Relaxed structures: CaLa3Se4

One point defect at a time was put into CaLa3Se4: Se-on-Ca antisite; La-on-Ca antisite; Xe interstitial. The perfect cell has 32 atoms. Its lattice was held, and the atoms relaxed.

CaLa3Se4 (Pm-3m), relaxed in LDA (CP2K):
{"group": "Pm-3m", "cell": {"a": 5.964}, "sites": [["Ca", "1a", 0, 0, 0], ["La", "3c", 0, 0.5, 0.5], ["Se", "1b", 0.5, 0.5, 0.5], ["Se", "3d", 0, 0, 0.5]]}

A neutral Se-on-Ca antisite in CaLa3Se4 (Pm-3m), 32-atom cell, relaxed in r2SCAN (our DFT code):
{"group": "R3m", "cell": {"a": 17.189, "c": 10.526}, "sites": [["Ca", "9b", 0.0131, 0.5065, 0.9948], ["La", "9b", 0.0783, 0.1565, 0.6906], ["La", "9b", 0.166, 0.083, 0.3313], ["La", "18c", 0.0825, 0.414, 0.6727], ["Se", "3a", 0, 0, 0.4989], ["Se", "3a", 0, 0, 0.8547], ["Se", "9b", 0.003, 0.5015, 0.5071], ["Se", "9b", 0.0828, 0.1656, 0.1659], ["Se", "9b", 0.2055, 0.1028, 0.8262], ["Se", "18c", 0.089, 0.4196, 0.1738]]}

A neutral Se-on-Ca antisite in CaLa3Se4 (Pm-3m), 32-atom cell, relaxed in PBEsol (our DFT code):
{"group": "R3m", "cell": {"a": 16.954, "c": 10.382}, "sites": [["Ca", "9b", 0.013, 0.5065, 0.9948], ["La", "9b", 0.0787, 0.1574, 0.6891], ["La", "9b", 0.1658, 0.0829, 0.332], ["La", "18c", 0.0821, 0.4138, 0.6727], ["Se", "3a", 0, 0, 0.4999], ["Se", "3a", 0, 0, 0.8566], ["Se", "9b", 0.0026, 0.5013, 0.507], ["Se", "9b", 0.082, 0.1641, 0.1642], ["Se", "9b", 0.2035, 0.1017, 0.8271], ["Se", "18c", 0.0889, 0.4199, 0.1741]]}

A neutral La-on-Ca antisite in CaLa3Se4 (Pm-3m), 32-atom cell, relaxed in r2SCAN (our DFT code):
{"group": "Im-3m", "cell": {"a": 12.155}, "sites": [["Ca", "6b", 0, 0, 0.5], ["La", "2a", 0, 0, 0], ["La", "24h", 0, 0.248, 0.248], ["Se", "8c", 0.25, 0.25, 0.25], ["Se", "12d", 0, 0.25, 0.5], ["Se", "12e", 0, 0, 0.2567]]}

A neutral La-on-Ca antisite in CaLa3Se4 (Pm-3m), 32-atom cell, relaxed in PBEsol (our DFT code):
{"group": "Im-3m", "cell": {"a": 11.989}, "sites": [["Ca", "6b", 0, 0, 0.5], ["La", "2a", 0, 0, 0], ["La", "24h", 0, 0.2485, 0.2485], ["Se", "8c", 0.25, 0.25, 0.25], ["Se", "12d", 0, 0.25, 0.5], ["Se", "12e", 0, 0, 0.2559]]}

A neutral La-on-Ca antisite in CaLa3Se4 (Pm-3m), 32-atom cell, relaxed in LDA (CP2K):
{"group": "Im-3m", "cell": {"a": 11.928}, "sites": [["Ca", "6b", 0, 0, 0.5], ["La", "2a", 0, 0, 0], ["La", "24h", 0, 0.2483, 0.2483], ["Se", "8c", 0.25, 0.25, 0.25], ["Se", "12d", 0, 0.25, 0.5], ["Se", "12e", 0, 0, 0.2569]]}

A neutral Xe interstitial in CaLa3Se4 (Pm-3m), 32-atom cell, relaxed in r2SCAN (our DFT code):
33
Lattice="-6.0774 6.0774 6.0774 6.0774 6.0774 6.0774 -6.0774 6.0774 -6.0774" pbc="T T T"
Se -5.986 6.06 -3.009
Se -2.964 9.029 -2.964
La -2.916 6.019 -2.916
La -6.003 9.158 -2.85
Se -1.11 4.693 -1.11
La -9.073 9.099 -0.058
Se -0.003 8.838 -0.003
Se -6.073 9.157 0.03
Ca 0.027 11.518 0.027
La -3.06 9.107 0.062
Se -9.087 12.137 0.091
Xe 0.181 2.203 0.181
Se -3.452 6.201 0.205
Ca 0.396 6.189 0.396
Se -5.872 12.278 2.626
La -6.073 9.143 2.925
Se -2.962 3.026 3.008
Se 2.956 8.995 2.956
La -2.951 12.134 3.019
La 3.058 5.967 3.058
La -3.059 6.056 3.126
Se -3.069 9.104 3.115
La -0.058 9.099 3.081
Se -0.006 6.088 3.159
Ca 0.027 6.089 5.974
Se 3.148 6.08 6.065
La 2.925 9.143 6.082
Se 0.03 9.157 6.082
Se -2.919 12.165 6.071
Ca -0.103 12.166 6.104
La -2.85 9.158 6.151
La 0.062 9.107 9.095
Se -0.012 12.158 9.225

A neutral Xe interstitial in CaLa3Se4 (Pm-3m), 32-atom cell, relaxed in PBEsol (our DFT code):
33
Lattice="-5.9943 5.9943 5.9943 5.9943 5.9943 5.9943 -5.9943 5.9943 -5.9943" pbc="T T T"
Se -5.913 5.98 -2.972
Se -8.934 8.977 -3.008
La -2.899 5.952 -2.9
Se -2.944 8.93 -2.944
La -5.944 9.015 -2.819
Se -1.121 4.642 -1.121
Se -0.003 8.724 -0.003
La -8.953 8.969 -0.035
Se -5.986 9.032 0.029
La -3.012 8.977 0.046
Ca 0.042 11.376 0.042
Se -2.888 11.984 0.004
Se -8.966 11.974 0.082
Xe 0.153 2.201 0.153
Se -3.373 6.104 0.195
Ca 0.376 6.107 0.376
Se -5.799 12.098 2.622
Se 2.931 8.886 2.93
La -5.98 9 2.889
La 3.031 5.916 3.031
La -0.035 8.969 3.036
La -2.915 11.967 2.992
Se -5.991 5.99 3.106
La -3.002 5.973 3.079
Se 0.012 5.991 3.114
Se -3.008 8.977 3.054
Ca 0.028 6.009 5.903
La -2.819 9.015 6.045
Se 0.029 9.032 6.002
La 2.889 9 6.009
Se -2.88 11.985 6.006
Ca -0.092 12.003 6.022
La 0.046 8.977 8.977
